Cubic NbRh4Al from first principles

NbRh4Al was derived from NbCo4Al (F-43m) by replacing Co by Rh.

We optimised the atoms and lattice with plane-wave r2SCAN in our DFT code, keeping the symmetry. We then ran RPA@r2SCAN (VASP) on the result. For comparison we relaxed it with the hybrid HSE06 (our DFT code) and PBEsol (our DFT code).

Computing times, on virtual CPUs of a shared AMD EPYC server
Method | k-points | One run
r2SCAN (our DFT code) | 10×10×10 | 44 s on 1 CPU
PBEsol (our DFT code) | 10×10×10 | 28 s on 1 CPU
MS-PBEl (VASP) | 10×10×10 | not given
r2SCAN (our DFT code, second run) | 10×10×10 | 78 s on 1 CPU
HSE06 (our DFT code) | 8×8×8 | 85 s on 6 CPUs
RPA@r2SCAN (VASP) | n/a | not given
One run is the wall time to compute the 6-atom cell from scratch, at fixed geometry with those k-points, plus any analysis of its bands, orbitals and charges, which differs between methods. The RPA's time for a cell covers about twenty starts of its program, on the primitive cell and several k-meshes, which count as one run.

A machine-learned potential finds that this structure, once disturbed, distorts and gains at least 184 meV per atom. The RPA's numerical error is about 5 meV per atom in a crystal with a clear gap and 15 in one without, or at times three times that, so it doesn't resolve smaller differences. HSE06 tends to make a metal's bands too wide and its moments too large, so a GGA is often nearer to measurement. The density of states is a broadened average over interpolated bands, and can be 20% or more from the value at the Fermi level itself.

The crystal is cubic (F-43m). Its primitive cell in POSCAR format:
NbRh4Al
1.0
0 3.5724 3.5724
3.5724 0 3.5724
3.5724 3.5724 0
Al Rh Nb
1 4 1
Direct
0.75 0.75 0.75
0.3757 0.873 0.3757
0.3757 0.3757 0.873
0.3757 0.3757 0.3757
0.873 0.3757 0.3757
0 0 0

Formation energy (eV/atom): r2SCAN gives −0.255, HSE06 gives −0.346, PBEsol gives −0.223, RPA@r2SCAN gives −0.222
Volume per atom (Å³): r2SCAN gives 15.20, HSE06 gives 14.99, PBEsol gives 15.00
Bulk modulus (GPa): r2SCAN gives 231, HSE06 gives 239, PBEsol gives 236
Density of states at E_F (states/eV per atom): r2SCAN gives 0.81, HSE06 gives 0.56, PBEsol gives 0.84
Shear modulus (GPa): r2SCAN gives 75, HSE06 gives 77, PBEsol gives 79
Debye temperature from elasticity (K): r2SCAN gives 376, HSE06 gives 380, PBEsol gives 385

It has no band gap in r2SCAN, and the states at the Fermi level are mainly Rh d. It has none in HSE06 either.

At 0 K, PBEsol finds it unstable, with imaginary vibration at the zone centre (down to 134i cm⁻¹).